Relaxed structures: Ni6Zn2C

One point defect at a time was put into Ni6Zn2C: Ni vacancy (12-fold site); O interstitial. The perfect cell has 36 atoms. Its lattice was held, and the atoms relaxed.

Ni6Zn2C (P4/mmm), relaxed in r2SCAN:
{"group": "P4/mmm", "cell": {"a": 3.709, "c": 6.937}, "sites": [["C", "1a", 0, 0, 0], ["Ni", "2e", 0, 0.5, 0.5], ["Ni", "2f", 0, 0.5, 0], ["Ni", "2g", 0, 0, 0.265], ["Zn", "2h", 0.5, 0.5, 0.2626]]}

A neutral Ni vacancy (12-fold site) in Ni6Zn2C (P4/mmm), 36-atom cell, relaxed in r2SCAN:
{"group": "Immm", "cell": {"a": 7.419, "b": 7.419, "c": 13.874}, "sites": [["C", "8m", 0.2494, 0.5, 0.2519], ["Ni", "2b", 0, 0.5, 0.5], ["Ni", "2c", 0, 0, 0.5], ["Ni", "2d", 0, 0.5, 0], ["Ni", "4i", 0, 0, 0.2462], ["Ni", "4j", 0, 0.5, 0.2431], ["Ni", "8k", 0.25, 0.25, 0.25], ["Ni", "8m", 0.2488, 0, 0.3818], ["Ni", "8m", 0.2494, 0.5, 0.3847], ["Ni", "8n", 0.2413, 0.2466, 0.5], ["Zn", "8l", 0, 0.2393, 0.1112], ["Zn", "8l", 0, 0.2499, 0.3786]]}

A neutral Ni vacancy (12-fold site) in Ni6Zn2C (P4/mmm), 36-atom cell, relaxed in PBEsol:
{"group": "Immm", "cell": {"a": 7.392, "b": 7.392, "c": 13.857}, "sites": [["C", "8m", 0.2495, 0.5, 0.252], ["Ni", "2b", 0, 0.5, 0.5], ["Ni", "2c", 0, 0, 0.5], ["Ni", "2d", 0, 0.5, 0], ["Ni", "4i", 0, 0, 0.2464], ["Ni", "4j", 0, 0.5, 0.2436], ["Ni", "8k", 0.25, 0.25, 0.25], ["Ni", "8m", 0.249, 0, 0.3816], ["Ni", "8m", 0.2494, 0.5, 0.3848], ["Ni", "8n", 0.2412, 0.2464, 0.5], ["Zn", "8l", 0, 0.2395, 0.1117], ["Zn", "8l", 0, 0.25, 0.3781]]}

A neutral O interstitial in Ni6Zn2C (P4/mmm), 36-atom cell, relaxed in r2SCAN:
37
Lattice="0 7.4186 0 -7.4186 0 0 3.7093 3.7093 6.9368" pbc="T T T"
C -3.727 3.684 0.032
C 0.016 7.427 0.032
Zn -5.371 1.653 1.672
Ni -0.126 3.826 1.749
Zn -1.885 1.828 1.796
Ni -3.676 3.718 1.845
Zn -5.546 5.585 1.796
Zn -1.878 5.579 1.811
Ni -3.672 7.372 1.837
Ni -0.017 7.376 1.845
O 0.931 2.77 2.75
Ni -1.88 3.702 3.49
Ni -3.671 5.575 3.499
Ni -0.001 5.58 3.49
Ni -1.874 7.371 3.499
Ni 1.845 7.373 3.483
Ni -3.673 9.274 3.483
Ni -5.38 3.882 3.579
Ni -0.182 9.08 3.579
Ni -3.647 3.726 5.14
Ni 0.011 3.689 5.105
Ni -0.026 7.348 5.14
Ni -3.721 7.421 5.058
Zn 1.864 9.255 5.116
Zn -1.837 5.537 5.151
Zn 1.866 5.613 5.176
Zn -1.913 9.252 5.176
Ni 1.87 3.715 6.894
Ni 0.053 5.539 6.914
Ni -3.708 5.571 6.924
C -3.721 7.421 6.861
Ni -1.871 7.408 6.924
Ni 1.84 7.457 6.904
Ni -0.015 9.248 6.894
Ni 3.662 9.279 6.904
Ni -1.838 11.066 6.914
C 0.024 11.094 6.936

A neutral O interstitial in Ni6Zn2C (P4/mmm), 36-atom cell, relaxed in PBEsol:
37
Lattice="0 7.3917 0 -7.3917 0 0 3.6959 3.6959 6.9285" pbc="T T T"
C -3.715 3.669 0.031
C -7.374 7.401 0.031
Zn -5.353 1.647 1.661
Zn -1.877 1.823 1.787
Ni -3.665 3.702 1.844
Ni -0.12 3.807 1.75
Zn -5.528 5.565 1.786
Zn -1.87 5.557 1.803
Ni -3.657 7.344 1.832
Ni -0.016 7.352 1.844
O 0.933 2.753 2.755
Ni -1.873 3.688 3.486
Ni -3.656 5.557 3.492
Ni -0.001 5.56 3.486
Ni -1.87 7.343 3.492
Ni 1.84 7.348 3.476
Ni -3.661 9.239 3.476
Ni -5.363 3.878 3.574
Ni -0.192 9.05 3.575
Ni -3.637 3.712 5.133
Ni 0.013 3.674 5.095
Zn -1.832 5.519 5.149
Ni -0.026 7.324 5.133
Ni -3.707 7.394 5.055
Zn 1.855 9.224 5.11
Zn 1.865 5.597 5.176
Zn -1.91 9.213 5.176
Ni 1.865 3.7 6.887
Ni 0.053 5.517 6.899
Ni -3.689 5.552 6.925
C -3.71 7.397 6.858
Ni -1.865 7.376 6.925
Ni 1.832 7.429 6.899
Ni -0.014 9.213 6.886
Ni 3.65 9.247 6.899
Ni -1.831 11.025 6.898
C 0.024 11.054 6.925
